Trigonal Ag3HBr2 from first principles

Ag3HBr2 was built from Ag3ClBr2 (P-3m1; itself made from AgBr by substitution) by replacing Cl by H.

How was it computed?
Structure relaxed by PBE in our DFT code. Also run on that structure: the hybrid HSE06@PBE (GPAW). Relaxed separately: the machine-learned potential SevenNet-0.

Computing times, on virtual CPUs of a shared Intel Xeon (Granite Rapids) server
Method | k-points | One run
PBE (our DFT code) | 7×7×3 | 25 s on 1 CPU
HSE06@PBE (GPAW) | 4×4×2 | not given
SevenNet-0 | n/a | under 1 s on 1 CPU
One run is the wall time to compute the 6-atom cell from scratch, at fixed geometry with those k-points, plus any analysis of its bands, orbitals and charges, which differs between methods.

A machine-learned potential finds that this structure, once disturbed, distorts and gains at least 118 meV per atom. The formation energy's elemental references include the Br2 molecule.

Where are the atoms?
data_Ag3HBr2
_symmetry_space_group_name_H-M 'P-3m1'
_symmetry_Int_Tables_number 164
_cell_length_a 3.753
_cell_length_b 3.753
_cell_length_c 9.673
_cell_angle_alpha 90
_cell_angle_beta 90
_cell_angle_gamma 120
loop_
_atom_site_label
_atom_site_fract_x
_atom_site_fract_y
_atom_site_fract_z
H1 0 0 0
Br1 0.3333 0.6667 0.3056
Ag1 0.6667 0.3333 0.0943
Ag2 0 0 0.5

What is known of its stability?
At 0 K, PBE finds it unstable against strain.

What does the calculation predict?
Band gap (eV): PBE gives 0.65, HSE06@PBE gives 1.55
Formation energy (eV/atom): PBE gives −0.063, SevenNet-0 gives −0.063
Volume per atom (Å³): PBE gives 19.67, SevenNet-0 gives 20.13
Harmonic-mean electron mass (m_e): PBE gives 0.261
Harmonic-mean hole mass (m_e): PBE gives 0.25
Highest TO phonon at Γ (cm⁻¹): PBE gives 477, SevenNet-0 gives 369

In PBE the gap is direct; the valence edge is mainly Br p and Ag d; the conduction edge is mainly Ag s.